Relaxed structures: SiGe

In SiGe, every Ge atom was replaced by C or Sn. Each began in the structure of SiGe, and the atoms and the lattice relaxed within its symmetry.

SiGe (Imm2), relaxed in PBE (VASP):
{"group": "Imm2", "cell": {"a": 3.962, "b": 3.966, "c": 27.931}, "sites": [["Ge", "2a", 0, 0, 0.1008], ["Ge", "2a", 0, 0, 0.3011], ["Ge", "2a", 0, 0, 0.5011], ["Ge", "2b", 0, 0.5, 0.7485], ["Ge", "2b", 0, 0.5, 0.9485], ["Si", "2a", 0, 0, 0.6986], ["Si", "2a", 0, 0, 0.8986], ["Si", "2b", 0, 0.5, 0.151], ["Si", "2b", 0, 0.5, 0.351], ["Si", "2b", 0, 0.5, 0.5508]]}

SiC (Imm2), relaxed in PBE (VASP):
{"group": "Imm2", "cell": {"a": 2.806, "b": 3.108, "c": 24.485}, "sites": [["C", "2a", 0, 0, 0.758], ["C", "2a", 0, 0, 0.9622], ["C", "2b", 0, 0.5, 0.0918], ["C", "2b", 0, 0.5, 0.2938], ["C", "2b", 0, 0.5, 0.4982], ["Si", "2a", 0, 0, 0.1344], ["Si", "2a", 0, 0, 0.34], ["Si", "2a", 0, 0, 0.5438], ["Si", "2b", 0, 0.5, 0.7118], ["Si", "2b", 0, 0.5, 0.9159]]}

SiSn (Imm2), relaxed in PBE (VASP):
{"group": "Imm2", "cell": {"a": 4.231, "b": 4.296, "c": 30.519}, "sites": [["Si", "2a", 0, 0, 0.1536], ["Si", "2a", 0, 0, 0.3534], ["Si", "2a", 0, 0, 0.5532], ["Si", "2b", 0, 0.5, 0.6948], ["Si", "2b", 0, 0.5, 0.8947], ["Sn", "2a", 0, 0, 0.7442], ["Sn", "2a", 0, 0, 0.9441], ["Sn", "2b", 0, 0.5, 0.1037], ["Sn", "2b", 0, 0.5, 0.3041], ["Sn", "2b", 0, 0.5, 0.5042]]}
